Monoclinic MgHg2BeZn2S6 from first principles

This crystal was built from MgHg2Zn3S6 (Cm; itself made from ZnS by substitution) by replacing 33.3% of the Zn by Be in an ordered pattern.

Structure relaxed by r2SCAN in our DFT code. Also run on that structure: G0W0@r2SCAN (VASP).

Computing times, on virtual CPUs of a shared Intel Xeon server
Method | k-points | One run
r2SCAN (our DFT code) | 6×4×6 | 4.1 min on 2 CPUs
r2SCAN+rVV10 (our DFT code) | 6×4×6 | 2.9 min on 2 CPUs
TASK (GPAW) | 6×4×6 | not given
r2SCAN50 (our DFT code) | 4×2×4 | 7.7 min on 2 CPUs
HSE06 (our DFT code) | 4×2×4 | 2.9 min on 2 CPUs
G0W0@r2SCAN (VASP) | 3×2×3 | not given
One run is the wall time to compute the 12-atom cell from scratch, at fixed geometry with those k-points, plus any analysis of its bands, orbitals and charges, which differs between methods.

The G0W0@r2SCAN gap is rough, as its basis and k-mesh aren't fully converged. Spin-orbit coupling is left out of the properties listed below, though the crystal holds Hg. The formation energy's elemental references include the S8 molecule.

data_MgHg2BeZn2S6
_symmetry_space_group_name_H-M 'Cm'
_symmetry_Int_Tables_number 8
_cell_length_a 20.358
_cell_length_b 3.855
_cell_length_c 6.424
_cell_angle_alpha 90
_cell_angle_beta 90.05
_cell_angle_gamma 90
loop_
_atom_site_label
_atom_site_fract_x
_atom_site_fract_y
_atom_site_fract_z
Mg1 0.4423 0 0.4979
S1 0.557 0 0.399
S2 0.4287 0 0.8828
S3 0.8935 0 0.3296
S4 0.7861 0 0.9031
S5 0.2161 0 0.3594
S6 0.121 0 0.8619
Be1 0.8854 0 0.0013
Zn1 0.2267 0 0.0013
Zn2 0.1123 0 0.5017
Hg1 0.5494 0 0.001
Hg2 0.7816 0 0.511

Property | r2SCAN | G0W0@r2SCAN
Band gap (eV) | 1.62 | 2.40
Formation energy (eV/atom) | −0.853 | n/a
Volume per atom (Å³) | 21.01 | n/a
Mean static permittivity | 10.9 | n/a

In r2SCAN the gap is direct; the valence edge is mainly S p; the conduction edge is mainly Hg s and S s. r2SCAN50 typically makes a semiconductor's gap 2.2 eV too wide. The hybrid r2SCAN50 in our DFT code disagrees on the band gap, giving 4.78 eV.

At 0 K, r2SCAN finds no imaginary vibration at the zone centre. Its r2SCAN energy of mixing from MgHg2Zn3S6 and MgHg2Be3S6 in the Cm structure is +11 meV/atom.